Relaxed structures: CdBeSeTe

In CdBeSeTe, one Se atom in 9 was replaced by I or Bi. All runs used one cell of 36 atoms, in which the atoms and the lattice relaxed.

I substituting for Se in CdBeSeTe (P3m1), 1 in 9, relaxed in PBE:
{"group": "R3m", "cell": {"a": 12.527, "c": 21.13}, "sites": [["Be", "3a", 0, 0, 0.1732], ["Be", "3a", 0, 0, 0.4948], ["Be", "3a", 0, 0, 0.8256], ["Be", "18c", 0.0015, 0.3343, 0.161], ["Cd", "9b", 0.2082, 0.4165, 0.6617], ["Cd", "9b", 0.2209, 0.1104, 0.3352], ["Cd", "9b", 0.2217, 0.4434, 0.3347], ["I", "3a", 0, 0, 0.0556], ["Se", "3a", 0, 0, 0.3888], ["Se", "3a", 0, 0, 0.7205], ["Se", "18c", 0.0022, 0.3354, 0.0558], ["Te", "9b", 0.2212, 0.4423, 0.8675], ["Te", "9b", 0.2218, 0.1109, 0.5328], ["Te", "9b", 0.2221, 0.4442, 0.5296]]}

Bi substituting for Se in CdBeSeTe (P3m1), 1 in 9, spin-polarized, relaxed in PBE:
{"group": "R3m", "cell": {"a": 12.506, "c": 21.066}, "sites": [["Be", "3a", 0, 0, 0.1763], ["Be", "3a", 0, 0, 0.4939], ["Be", "3a", 0, 0, 0.8248], ["Be", "18c", 0.0002, 0.3329, 0.1604], ["Bi", "3a", 0, 0, 0.0599], ["Cd", "9b", 0.22, 0.44, 0.6616], ["Cd", "9b", 0.2207, 0.4414, 0.0041], ["Cd", "9b", 0.2215, 0.4429, 0.3338], ["Se", "3a", 0, 0, 0.388], ["Se", "3a", 0, 0, 0.719], ["Se", "18c", 0.0007, 0.3358, 0.3881], ["Te", "9b", 0.2205, 0.4411, 0.8698], ["Te", "9b", 0.2216, 0.4432, 0.5288], ["Te", "9b", 0.2221, 0.4442, 0.1989]]}
